Na5CuAs2 (R-3m)

Na5CuAs2 was built from Cs5CuAs2 (R-3m) by replacing Cs by Na.

How was it computed?
We optimised the atoms and lattice with plane-wave HSE06 in VASP, keeping the symmetry. We then ran r2SCAN+D3(BJ) (VASP) on the result. For comparison we relaxed it with r2SCAN (VASP) and the machine-learned potential MACE-MPA-0.

Computing times, on virtual CPUs of a shared Intel Xeon server
Method | k-points | One run
HSE06 (VASP) | 3×3×3 | 3 min on 6 CPUs
r2SCAN (VASP) | 7×7×7 | 4 min on 4 CPUs
r2SCAN+D3(BJ) (VASP) | 7×7×7 | 9.7 min on 2 CPUs
HSE12s (VASP) | 4×4×4 | 5.9 min on 16 CPUs
MACE-MPA-0 | n/a | under 1 s on 1 CPU
One run is the wall time to compute the 8-atom cell from scratch, at fixed geometry with those k-points, plus any analysis of its bands, orbitals and charges, which differs between methods. Semilocal runs correct the energies, forces and stresses of HSE06 (VASP) for a coarse k-mesh, and a single run's time leaves them out.

The HSE06 k-mesh is coarse, which can put its gap about 0.05 eV off.

Where are the atoms?
The crystal is trigonal (R-3m). Its primitive cell in extended XYZ format, in Å:
8
Lattice="-2.5186 4.3623 0 2.5186 4.3623 0 -2.5186 -1.4541 -8.2986" pbc="T T T"
Cu -2.519 1.454 -4.149
As -2.519 1.454 -6.455
As 0 5.816 -1.844
Na 0 0 0
Na 0 2.908 -5.19
Na -2.519 4.362 -3.109
Na 0 2.908 -1.279
Na -2.519 4.362 -7.019

What does the calculation predict?
Property | Method and value
Band gap (eV) | HSE06 gives 0.97, r2SCAN gives 0.91, r2SCAN+D3(BJ) gives 0.84
Formation energy (eV/atom) | HSE06 gives −0.444, r2SCAN gives −0.492, MACE-MPA-0 gives −0.373
Volume per atom (Å³) | HSE06 gives 22.79, r2SCAN gives 22.29, MACE-MPA-0 gives 22.76
Bulk modulus (GPa) | MACE-MPA-0 gives 30
Harmonic-mean electron mass (m_e) | r2SCAN gives 0.184
Harmonic-mean hole mass (m_e) | r2SCAN gives 0.60

In HSE06 the gap is indirect; the conduction edge is mainly As s, Na s and Cu d. GAM typically makes a semiconductor's gap 0.7 eV too narrow. GAM in the program VASP disagrees on the band gap, giving 0.00 eV. Local-orbital LDA in the program SIESTA disagrees on the band gap, giving 0.17 eV.

What is known of its stability?
At 0 K, MACE-MPA-0 finds no imaginary vibration in a supercell of 64 atoms.